Relaxed structures: W2SSeTe2

One point defect at a time was put into W2SSeTe2: W vacancy (next to 3 S and 3 Te); H interstitial. The perfect cell has 24 atoms. Its lattice was held, and the atoms relaxed.

W2SSeTe2 (P3m1), relaxed in r2SCAN+rVV10 (VASP):
{"group": "P3m1", "cell": {"a": 3.385, "c": 13.466}, "sites": [["S", "1b", "1/3", "2/3", 0.3718], ["Se", "1c", "2/3", "1/3", 0.8743], ["Te", "1b", "1/3", "2/3", 0.123], ["Te", "1c", "2/3", "1/3", 0.6141], ["W", "1b", "1/3", "2/3", 0.7537], ["W", "1c", "2/3", "1/3", 0.2632]]}

W2SSeTe2 (P3m1), relaxed in rev-vdW-DF2 (VASP):
{"group": "P3m1", "cell": {"a": 3.382, "c": 13.364}, "sites": [["S", "1b", "1/3", "2/3", 0.3737], ["Se", "1c", "2/3", "1/3", 0.8769], ["Te", "1b", "1/3", "2/3", 0.1205], ["Te", "1c", "2/3", "1/3", 0.6117], ["W", "1b", "1/3", "2/3", 0.7539], ["W", "1c", "2/3", "1/3", 0.2634]]}

W2SSeTe2 (P3m1), relaxed in optB88-vdW (CP2K):
{"group": "P3m1", "cell": {"a": 3.442, "c": 13.563}, "sites": [["S", "1c", "2/3", "1/3", 0.6277], ["Se", "1a", 0, 0, 0.1264], ["Te", "1a", 0, 0, 0.387], ["Te", "1c", "2/3", "1/3", 0.8764], ["W", "1a", 0, 0, 0.7356], ["W", "1c", "2/3", "1/3", 0.2469]]}

A neutral W vacancy (next to 3 S and 3 Te) in W2SSeTe2 (P3m1), 24-atom cell, relaxed in r2SCAN+rVV10 (VASP):
{"group": "P3m1", "cell": {"a": 6.771, "c": 13.466}, "sites": [["S", "1b", "1/3", "2/3", 0.6309], ["S", "3d", 0.3131, 0.1565, 0.6288], ["Se", "1a", 0, 0, 0.1287], ["Se", "3d", 0.0013, 0.5007, 0.1284], ["Te", "1a", 0, 0, 0.3875], ["Te", "1b", "1/3", "2/3", 0.8514], ["Te", "3d", 0.3407, 0.1704, 0.8851], ["Te", "3d", 0.5002, 0.0004, 0.3887], ["W", "1b", "1/3", "2/3", 0.2497], ["W", "3d", 0.3342, 0.1671, 0.2489], ["W", "3d", 0.523, 0.0459, 0.7252]]}

A neutral W vacancy (next to 3 S and 3 Te) in W2SSeTe2 (P3m1), 24-atom cell, relaxed in rev-vdW-DF2 (VASP):
{"group": "P3m1", "cell": {"a": 6.763, "c": 13.364}, "sites": [["S", "1b", "1/3", "2/3", 0.6295], ["S", "3d", 0.3107, 0.1554, 0.6271], ["Se", "1a", 0, 0, 0.1264], ["Se", "3d", 0.0015, 0.5008, 0.1259], ["Te", "1a", 0, 0, 0.3898], ["Te", "1b", "1/3", "2/3", 0.8539], ["Te", "3d", 0.3388, 0.1694, 0.8866], ["Te", "3d", 0.5002, 0.0004, 0.3914], ["W", "1b", "1/3", "2/3", 0.2497], ["W", "3d", 0.3346, 0.1673, 0.2488], ["W", "3d", 0.5223, 0.0446, 0.7248]]}

A neutral W vacancy (next to 3 S and 3 Te) in W2SSeTe2 (P3m1), 24-atom cell, relaxed in optB88-vdW (CP2K):
{"group": "P3m1", "cell": {"a": 6.884, "c": 13.563}, "sites": [["S", "1b", "1/3", "2/3", 0.6293], ["S", "3d", 0.3146, 0.1573, 0.6284], ["Se", "1a", 0, 0, 0.1292], ["Se", "3d", 0.0014, 0.5007, 0.1287], ["Te", "1a", 0, 0, 0.3881], ["Te", "1b", "1/3", "2/3", 0.8504], ["Te", "3d", 0.3387, 0.1694, 0.8852], ["Te", "3d", 0.5002, 0.0003, 0.3895], ["W", "1b", "1/3", "2/3", 0.2499], ["W", "3d", 0.3345, 0.1672, 0.2491], ["W", "3d", 0.5239, 0.0479, 0.7245]]}

A neutral H interstitial in W2SSeTe2 (P3m1), 24-atom cell, relaxed in r2SCAN+rVV10 (VASP):
{"group": "P3m1", "cell": {"a": 6.771, "c": 13.466}, "sites": [["H", "1b", "1/3", "2/3", 0.2521], ["S", "1a", 0, 0, 0.6267], ["S", "3d", 0.5, 0, 0.6268], ["Se", "1c", "2/3", "1/3", 0.1221], ["Se", "3d", 0.1651, 0.3302, 0.1252], ["Te", "1a", 0, 0, 0.8758], ["Te", "1c", "2/3", "1/3", 0.3912], ["Te", "3d", 0.0002, 0.5001, 0.8758], ["Te", "3d", 0.1659, 0.3317, 0.3887], ["W", "1a", 0, 0, 0.247], ["W", "1c", "2/3", "1/3", 0.7354], ["W", "3d", 0.1666, 0.3331, 0.7353], ["W", "3d", 0.5045, 0.0089, 0.2468]]}

A neutral H interstitial in W2SSeTe2 (P3m1), 24-atom cell, relaxed in rev-vdW-DF2 (VASP):
{"group": "P3m1", "cell": {"a": 6.763, "c": 13.364}, "sites": [["H", "1b", "1/3", "2/3", 0.252], ["S", "1a", 0, 0, 0.6246], ["S", "3d", 0.5001, 0.0001, 0.6248], ["Se", "1c", "2/3", "1/3", 0.1192], ["Se", "3d", 0.1651, 0.3302, 0.1226], ["Te", "1a", 0, 0, 0.8782], ["Te", "1c", "2/3", "1/3", 0.394], ["Te", "3d", 0.0002, 0.5001, 0.8782], ["Te", "3d", 0.166, 0.332, 0.3913], ["W", "1a", 0, 0, 0.2471], ["W", "1c", "2/3", "1/3", 0.7352], ["W", "3d", 0.1665, 0.333, 0.735], ["W", "3d", 0.5045, 0.009, 0.2466]]}

A neutral H interstitial in W2SSeTe2 (P3m1), 24-atom cell, relaxed in optB88-vdW (CP2K):
{"group": "P3m1", "cell": {"a": 6.884, "c": 13.563}, "sites": [["H", "1b", "1/3", "2/3", 0.2507], ["S", "1a", 0, 0, 0.6265], ["S", "3d", 0.5, 0, 0.6268], ["Se", "1c", "2/3", "1/3", 0.1212], ["Se", "3d", 0.1651, 0.3303, 0.1262], ["Te", "1a", 0, 0, 0.8757], ["Te", "1c", "2/3", "1/3", 0.3933], ["Te", "3d", 0.0001, 0.5001, 0.8755], ["Te", "3d", 0.1662, 0.3324, 0.3887], ["W", "1a", 0, 0, 0.2475], ["W", "1c", "2/3", "1/3", 0.7346], ["W", "3d", 0.1664, 0.3328, 0.7345], ["W", "3d", 0.506, 0.0121, 0.2472]]}
